Relaxed structures: Nb2WVO8

In Nb2WVO8, every O atom was replaced by S or Se. Each began in the structure of Nb2WVO8, and the atoms and the lattice relaxed within its symmetry.

Nb2WVO8 (Cmmm), spin-polarized, not the ground state, relaxed in r2SCAN+rVV10:
{"group": "Cmmm", "cell": {"a": 6.73, "b": 6.801, "c": 5.882}, "sites": [["Nb", "4l", 0, 0.5, 0.2329], ["O", "4i", 0, 0.2855, 0], ["O", "4j", 0, 0.2857, 0.5], ["O", "8o", 0.2036, 0, 0.2633], ["V", "2a", 0, 0, 0], ["W", "2d", 0, 0, 0.5]]}

Nb2WVS8 (Cmmm), spin-polarized, unstable to distortion according to a learned potential, relaxed in PBEsol:
{"group": "Cmmm", "cell": {"a": 8.311, "b": 8.318, "c": 6.461}, "sites": [["Nb", "4l", 0, 0.5, 0.2454], ["S", "4g", 0.2161, 0.5, 0], ["S", "4h", 0.2128, 0.5, 0.5], ["S", "8n", 0, 0.2021, 0.2454], ["V", "2a", 0, 0, 0], ["W", "2d", 0, 0, 0.5]]}

Nb2WVS8 (Cmmm), spin-polarized, unstable to distortion according to a learned potential, relaxed in r2SCAN+rVV10:
{"group": "Cmmm", "cell": {"a": 8.317, "b": 8.33, "c": 6.697}, "sites": [["Nb", "4l", 0, 0.5, 0.2462], ["S", "4i", 0, 0.2898, 0], ["S", "4j", 0, 0.2908, 0.5], ["S", "8o", 0.2004, 0, 0.2521], ["V", "2a", 0, 0, 0], ["W", "2d", 0, 0, 0.5]]}

Nb2WVSe8 (Cmmm), spin-polarized, unstable to distortion according to a learned potential, relaxed in PBEsol:
{"group": "Cmmm", "cell": {"a": 8.761, "b": 8.766, "c": 6.728}, "sites": [["Nb", "4l", 0, 0.5, 0.2445], ["Se", "4g", 0.2174, 0.5, 0], ["Se", "4h", 0.2133, 0.5, 0.5], ["Se", "8n", 0, 0.2042, 0.2457], ["V", "2a", 0, 0, 0], ["W", "2d", 0, 0, 0.5]]}

Nb2WVSe8 (Cmmm), spin-polarized, unstable to distortion according to a learned potential, relaxed in r2SCAN+rVV10:
{"group": "Cmmm", "cell": {"a": 8.749, "b": 8.778, "c": 7.007}, "sites": [["Nb", "4l", 0, 0.5, 0.2478], ["Se", "4i", 0, 0.2898, 0], ["Se", "4j", 0, 0.2903, 0.5], ["Se", "8o", 0.202, 0, 0.2521], ["V", "2a", 0, 0, 0], ["W", "2d", 0, 0, 0.5]]}
